Computed properties of MgBe3H4F4 (C2)

This crystal was built from BeH2 (I-42d) by replacing 50% of the H by F in an ordered pattern, then replacing 25% of the Be by Mg in an ordered pattern.

How was it computed?
The geometry is from r2SCAN (our DFT code, 500 eV cutoff) under symmetry constraints. Single-point runs followed with the hybrid HSE06 (our DFT code). Values from PBEsol (our DFT code) follow a separate relaxation.

Computing times, on virtual CPUs of a shared Intel Xeon server
Method | k-points | One run
r2SCAN (our DFT code) | 6×6×4 | 83 s on 1 CPU
PBEsol (our DFT code) | 6×6×4 | 54 s on 1 CPU
r2SCAN+D3(BJ)-ATM (our DFT code) | 6×6×4 | 64 s on 1 CPU
mTASK (VASP) | 6×6×4 | not given
HSE06 (our DFT code) | 3×3×2 | 40 s on 1 CPU
r2SCAN0 (our DFT code) | 3×3×2 | 67 s on 1 CPU
One run is the wall time to compute the 12-atom cell from scratch, at fixed geometry with those k-points, plus any analysis of its bands, orbitals and charges, which differs between methods.

Where are the atoms?
The crystal is monoclinic (C2). Its primitive cell in extended XYZ format, in Å:
12
Lattice="3.4333 -2.3992 -2.2429 3.4333 2.3992 2.2429 0 -4.6853 4.3583" pbc="T T T"
H 2.781 -1.523 1.319
H 5.834 -4.24 3.236
H 6.214 -0.819 0.86
H 2.401 -2.787 3.301
F 4.402 1.39 1.375
F 4.115 -3.518 1.746
F 4.402 -1.334 3.047
F 4.115 -5.909 2.548
Mg 1.975 -2.371 -0.032
Be 5.022 -4.714 2.147
Be 3.402 -2.353 6.383
Be 3.402 -2.276 2.397

What is known of its stability?
At 0 K, r2SCAN finds no imaginary vibration at the zone centre, though PBEsol finds almost no stiffness against one strain.

What does the calculation predict?
Property | Method and value
Band gap (eV) | r2SCAN gives 6.40, HSE06 gives 7.27, PBEsol gives 5.61
Formation energy (eV/atom) | r2SCAN gives −1.767, PBEsol gives −1.618
Volume per atom (Å³) | r2SCAN gives 12.00, PBEsol gives 12.27
Mean static permittivity | r2SCAN gives 3.8, PBEsol gives 4.0

In r2SCAN the gap is direct in this ordered cell; the valence edge is mainly H s; the conduction edge is mainly Mg p, Be p and Be s. mTASK in the program VASP disagrees on the band gap, giving 10.97 eV. The cohesive energies that follow leave out zero-point motion and spin-orbit coupling. Auxiliary-field quantum Monte Carlo (AFQMC, in our DFT code with VASP) gives a cohesive energy of 3.87 ± 0.06 eV/atom at the r2SCAN geometry, while PBEsol gives 3.98, r2SCAN gives 3.92, Hartree-Fock gives 3.09 and the RPA on Hartree-Fock's orbitals gives 3.77.